Relaxed structures: SnO

In SnO, every Sn atom was replaced by Ge or Pb. Each began in the structure of SnO, and the atoms and the lattice relaxed within its symmetry.

SnO (Cmce), unstable to distortion according to a learned potential, relaxed in r2SCAN+rVV10 (VASP):
{"group": "Cmce", "cell": {"a": 4.499, "b": 5.127, "c": 12.095}, "sites": [["O", "8f", 0, 0.2228, 0.9389], ["Sn", "8f", 0, 0.182, 0.1149]]}

GeO (Cmc21), unstable to distortion according to a learned potential, relaxed in rev-vdW-DF2 (VASP):
{"group": "Cmc2_1", "cell": {"a": 4.495, "b": 4.782, "c": 11.21}, "sites": [["Ge", "4a", 0, 0.0556, 0.9956], ["Ge", "4a", 0, 0.4116, 0.7751], ["O", "4a", 0, 0.009, 0.8224], ["O", "4a", 0, 0.4578, 0.9485]]}

PbO (Cmce), unstable to distortion according to a learned potential, relaxed in rev-vdW-DF2 (VASP):
{"group": "Cmce", "cell": {"a": 4.935, "b": 5.14, "c": 12.023}, "sites": [["O", "8f", 0, 0.174, 0.6793], ["Pb", "8f", 0, 0.2274, 0.8653]]}

PbO (Cmc21), held on the lattice of SnO, relaxed in rev-vdW-DF2 (VASP):
{"group": "Cmc2_1", "cell": {"a": 4.6, "b": 5.155, "c": 12.134}, "sites": [["O", "4a", 0, 0.0138, 0.8182], ["O", "4a", 0, 0.4832, 0.9525], ["Pb", "4a", 0, 0.0412, 0.0051], ["Pb", "4a", 0, 0.4562, 0.7657]]}
